Relaxed structures: NbC

In NbC, every Nb atom was replaced by Zr, Hf or Ta. Each began in the structure of NbC, and the atoms and the lattice relaxed within its symmetry.

NbC (Fm-3m), relaxed in PBE (VASP):
{"group": "Fm-3m", "cell": {"a": 4.506}, "sites": [["C", "4b", 0, 0, 0.5], ["Nb", "4a", 0, 0, 0]]}

HfC (Fm-3m), held on the lattice of NbC, relaxed in PBEsol (our DFT code):
{"group": "Fm-3m", "cell": {"a": 4.45}, "sites": [["C", "4b", 0, 0, 0.5], ["Hf", "4a", 0, 0, 0]]}

HfC (Fm-3m), held on the lattice of NbC, relaxed in PBE (VASP):
{"group": "Fm-3m", "cell": {"a": 4.506}, "sites": [["C", "4b", 0, 0, 0.5], ["Hf", "4a", 0, 0, 0]]}

HfC (Fm-3m), held on the lattice of NbC, relaxed in r2SCAN (our DFT code):
{"group": "Fm-3m", "cell": {"a": 4.482}, "sites": [["C", "4b", 0, 0, 0.5], ["Hf", "4a", 0, 0, 0]]}

HfC (Fm-3m), held on the lattice of NbC, relaxed in LDA (SIESTA):
{"group": "Fm-3m", "cell": {"a": 4.436}, "sites": [["C", "4b", 0, 0, 0.5], ["Hf", "4a", 0, 0, 0]]}
